Computed properties of Mg3CrO6 (R3)

This crystal was built from Mg3MoO6 (R3) by replacing Mo by Cr.

How was it computed?
Structure relaxed by r2SCAN in the program VASP. Also run on that structure: the hybrid HSE06 (Quantum ESPRESSO). Relaxed separately: PBEsol (VASP).

Computing times, on virtual CPUs of a shared Intel Xeon server
Method | k-points | One run
r2SCAN (VASP) | 6×6×6 | not given
PBEsol (VASP) | 6×6×6 | not given
MS2 (VASP) | 6×6×6 | not given
TASK (GPAW) | 6×6×6 | 3 min on 4 CPUs
HSE06 (Quantum ESPRESSO) | 4×4×4 | not given
B1WC (VASP) | 3×3×3 | not given
RPA@r2SCAN (VASP) | n/a | not given
PBEsol+DMFT (w2dynamics) | 8×8×8 | not given
One run is the wall time to compute the 10-atom cell from scratch, at fixed geometry with those k-points, plus any analysis of its bands, orbitals and charges, which differs between methods. Semilocal runs correct the energies, forces and stresses of B1WC (VASP) for a coarse k-mesh, and a single run's time leaves them out. The RPA's time for a cell covers about twenty starts of its program, on the primitive cell and several k-meshes, which count as one run. DMFT's k-points and times are for primitive cells, which can have fewer atoms, and one run covers its bands and all the iterations of its loop.

The properties listed below are for a state with no moment on Cr.

Where are the atoms?
Trigonal, R3 (No. 146, hexagonal axes), with a = 5.062 Å, c = 13.410 Å
O 9b (0.3453, 0.0481, 0.1044), 9b (0.3262, 0.3751, 0.2788)
Mg 3a (0, 0, 0.9969), 3a (0, 0, 0.2196), 3a (0, 0, 0.5061)
Cr 3a (0, 0, 0.7109)

Mg has 6 O at 1.96 to 2.25 Å; Cr has 6 O at 1.74 to 1.97 Å.

What does the calculation predict?
Property | Method and value
Band gap (eV) | r2SCAN gives 0.91, HSE06 gives 2.03, PBEsol gives 0.84
Formation energy (eV/atom) | r2SCAN gives −2.377, PBEsol gives −2.286
Volume per atom (Å³) | r2SCAN gives 9.92, PBEsol gives 9.95
Bulk modulus (GPa) | r2SCAN gives 135, PBEsol gives 126
Harmonic-mean hole mass (m_e) | r2SCAN gives 1.47, PBEsol gives 1.43
Shear modulus (GPa) | r2SCAN gives 61, PBEsol gives 55

In r2SCAN the gap is indirect; the valence edge is mainly O p; the conduction edge is mainly Cr d. Dynamical mean-field theory (PBEsol+DMFT in w2dynamics; U = 5.7 eV and J = 0.7 eV on Cr d; a static U of 8 eV on O p) describes the paramagnet at 600 K. Such results depend on U and J, and a gap is typically 0.6 eV off. The paramagnet is an insulator, whose states are 5% Cr d just below the gap and 60% just above. It has a gap of about 1.1 eV and no large unscreened d moment.

What is known of its stability?
At 0 K, PBEsol finds no imaginary vibration at the zone centre. The RPA's numerical error is about 5 meV per atom in a crystal with a clear gap and 15 in one without, or at times three times that, so it doesn't resolve smaller differences. Its formation energies count from magnetic elements whose own energies can be 0.1 to 0.2 eV per atom off. In RPA@r2SCAN (VASP), at the r2SCAN geometry, this crystal's formation energy from the elements is −2.348 eV/atom.